Relaxed structures: VWN2

In VWN2, every V atom was replaced by Al, Cr, Zr or Mo. Each began in the structure of VWN2, and the atoms and the lattice relaxed within its symmetry.

VWN2 (Imm2), relaxed in AM05 (VASP):
{"group": "Imm2", "cell": {"a": 2.797, "b": 5.464, "c": 4.823}, "sites": [["N", "4d", 0, 0.2501, 0.3332], ["V", "2a", 0, 0, 0.0018], ["W", "2b", 0, 0.5, 0.9985]]}

AlWN2 (Imm2), relaxed in AM05 (VASP):
{"group": "Imm2", "cell": {"a": 2.786, "b": 5.517, "c": 4.935}, "sites": [["Al", "2a", 0, 0, 0.9967], ["N", "4d", 0, 0.2444, 0.3339], ["W", "2b", 0, 0.5, 0.0023]]}

CrWN2 (Imm2), spin-polarized, relaxed in PBE (Quantum ESPRESSO):
{"group": "Imm2", "cell": {"a": 2.851, "b": 5.496, "c": 4.841}, "sites": [["Cr", "2a", 0, 0, 0.0085], ["N", "4d", 0, 0.244, 0.3298], ["W", "2b", 0, 0.5, 0.9985]]}

CrWN2 (Imm2), spin-polarized, relaxed in AM05 (VASP):
{"group": "Imm2", "cell": {"a": 2.802, "b": 5.431, "c": 4.771}, "sites": [["Cr", "2a", 0, 0, 0.0067], ["N", "4d", 0, 0.2466, 0.3312], ["W", "2b", 0, 0.5, 0.9976]]}

ZrWN2 (Imm2), relaxed in AM05 (VASP):
{"group": "Imm2", "cell": {"a": 2.921, "b": 5.784, "c": 5.163}, "sites": [["N", "4d", 0, 0.2389, 0.336], ["W", "2b", 0, 0.5, 0.9928], ["Zr", "2a", 0, 0, 0.002]]}

MoWN2 (Imm2), relaxed in AM05 (VASP):
{"group": "Imm2", "cell": {"a": 2.842, "b": 5.692, "c": 4.921}, "sites": [["Mo", "2a", 0, 0, 0.0008], ["N", "4d", 0, 0.2455, 0.3332], ["W", "2b", 0, 0.5, 0.9994]]}

AlWN2 (Imm2), held on the lattice of VWN2, relaxed in PBE (Quantum ESPRESSO):
{"group": "Imm2", "cell": {"a": 2.827, "b": 5.519, "c": 4.876}, "sites": [["Al", "2a", 0, 0, 0.9968], ["N", "4d", 0, 0.244, 0.3338], ["W", "2b", 0, 0.5, 0.0022]]}

AlWN2 (Imm2), held on the lattice of VWN2, relaxed in AM05 (VASP):
{"group": "Imm2", "cell": {"a": 2.797, "b": 5.464, "c": 4.823}, "sites": [["Al", "2a", 0, 0, 0.9968], ["N", "4d", 0, 0.2442, 0.3338], ["W", "2b", 0, 0.5, 0.0022]]}
